Magnetic moments of HoCo8NiSi2 (I41/amd)

The starting structure is that of CeNi9Si2 (I41/amd), with Ce replaced by Ho, and the Ni on one of its sites replaced by Co.

VASP relaxed the atoms and the lattice in PBE, with PBE PAW potentials (Si, Co, Ni_pv, Ho_3), a 520 eV cutoff, Gaussian smearing of 0.1 eV and 5×5×5 k-points along the computed cell's own vectors. The spins are collinear and spin–orbit coupling is left out, so no moment has an orbital part. An atom's moment is the part within a sphere round it, so the atoms' moments needn't add up to the cell's. In a test, such moments on V to Ni lay typically 0.2 to 0.4 μB from measured ordered moments.

Computing times, on virtual CPUs of a shared Intel Xeon server
Method | k-points | Work | Runs | Total CPU time
PBE (VASP) | 5×5×5 | 1 cell of 24 atoms, relaxed | 2 | 1.9 h
A total includes any relaxation, mostly from another method's geometry, and further runs for band edges, spin states, other properties or references, whose cells and meshes can differ.

The 4f electrons of Ho are frozen in the core, as in Ho³⁺, so no computed moment includes theirs. By Hund's rules the free ion has 10 μB, from spin and orbit together, and a crystal's field can lower that. The PBE formation energy is against the pure elements, each relaxed by the same method, and has no fitted corrections. In a test on known compounds, such values lay typically 0.05 eV per atom from measured enthalpies, and over 0.18 in one case of ten. It doesn't show whether the crystal is stable against other compounds.

The crystal is tetragonal (I41/amd). Its 24-atom cell in fractional coordinates:
a, b, c = 7.496, 7.496, 7.496 Å; α, β, γ = 100.04°, 100.04°, 130.64°
Si 0.375 0.125 0.25
Si 0.875 0.625 0.75
Si 0.875 0.125 0.25
Si 0.875 0.125 0.75
Co 0.4361 0.2666 0.5836
Co 0.4361 0.8525 0.1695
Co 0.0166 0.6861 0.0836
Co 0.0166 0.933 0.3305
Co 0.683 0.2666 0.8305
Co 0.683 0.8525 0.4164
Co 0.6025 0.6861 0.6695
Co 0.6025 0.933 0.9164
Co 0.3139 0.9834 0.9164
Co 0.3139 0.3975 0.3305
Co 0.7334 0.5639 0.4164
Co 0.7334 0.317 0.1695
Co 0.067 0.9834 0.6695
Co 0.067 0.3975 0.0836
Co 0.1475 0.5639 0.8305
Co 0.1475 0.317 0.5836
Ni 0 0 0
Ni 0.75 0.25 0.5
Ho 0.25 0.75 0.5
Ho 0.5 0.5 0

Spin moments in μB, without the 4f electrons of Ho, in the same order of atoms:
PBE: −0.05 −0.05 −0.05 −0.05 1.06 1.06 1.06 1.06 1.06 1.06 1.06 1.06 1.06 1.06 1.06 1.06 1.06 1.06 1.06 1.06 0.16 0.16 −0.19 −0.19

Property | Method and value
Net spin moment of the 24-atom cell, without the 4f electrons of Ho | PBE gives 16.22 μB
Formation energy | PBE gives −0.341 eV/atom
Volume | PBE gives 12.10 Å³ per atom

In PBE the state given has parallel spins, and no gap or one of under 0.1 eV. Its spins started with sizes of 2.5 μB on Co and 1.5 μB on Ni. The crystal was relaxed from a start with parallel spins. No other order was tried, so the true one is left open. The relaxation kept the symmetry of the atoms and their starting spins. Any distortions of under 0.02 Å were then averaged out.